Computed properties of Ga2B2AsBi3 (C2)

This crystal was modelled from Ga4AsSb3 (I-42m) by replacing Sb by Bi, then replacing 50% of the Ga by B in an ordered pattern.

Structure relaxed by r2SCAN in our DFT code. Relaxed separately: PBEsol (our DFT code) and the machine-learned potential PET-OMAD-S.

Computing times, on virtual CPUs of a shared AMD EPYC server
Method | k-points | One run
r2SCAN (our DFT code) | 8×8×8 | 3.6 min on 1 CPU
PBEsol (our DFT code) | 8×8×8 | 2.3 min on 1 CPU
LAK (VASP) | 8×8×8 | not given
HSE06 (our DFT code) | 8×8×8 | 1.7 min on 12 CPUs
PET-OMAD-S | n/a | under 1 s on 1 CPU
One run is the wall time to compute the 8-atom cell from scratch, at fixed geometry with those k-points, plus any analysis of its bands, orbitals and charges, which differs between methods.

The density of states is a broadened average over interpolated bands, and can be 20% or more from the value at the Fermi level itself.

The crystal is monoclinic (C2). Its primitive cell in POSCAR format:
Ga2B2AsBi3
1.0
-2.9084 2.9472 5.6435
2.9084 -2.826 5.5825
2.9084 2.826 -5.5825
Ga B As Bi
2 2 1 3
Direct
0.1509 0.609 0.9964
0.8491 0.8456 0.4581
0.3911 0.3862 0.5445
0.6089 0.1534 0.9951
0.5 0.4503 0.9503
0 0.0486 0.0486
0.2959 0.7534 0.5494
0.7041 0.2535 0.4575

At 0 K, r2SCAN finds no imaginary vibration at the zone centre. In r2SCAN it is unstable against its elements.

Property | r2SCAN | PBEsol | PET-OMAD-S
Formation energy (eV/atom) | 0.308 | 0.360 | 0.362
Volume per atom (Å³) | 23.56 | 23.21 | 23.20
Bulk modulus (GPa) | n/a | 65 | 61
Density of states within 0.4 eV of E_F (states/eV per atom) | 0.04 | 0.06 | n/a
Shear modulus (GPa) | n/a | 41 | 35
Debye temperature from elasticity (K) | n/a | 266 | 247

It has no band gap in r2SCAN. It has none in HSE06 either.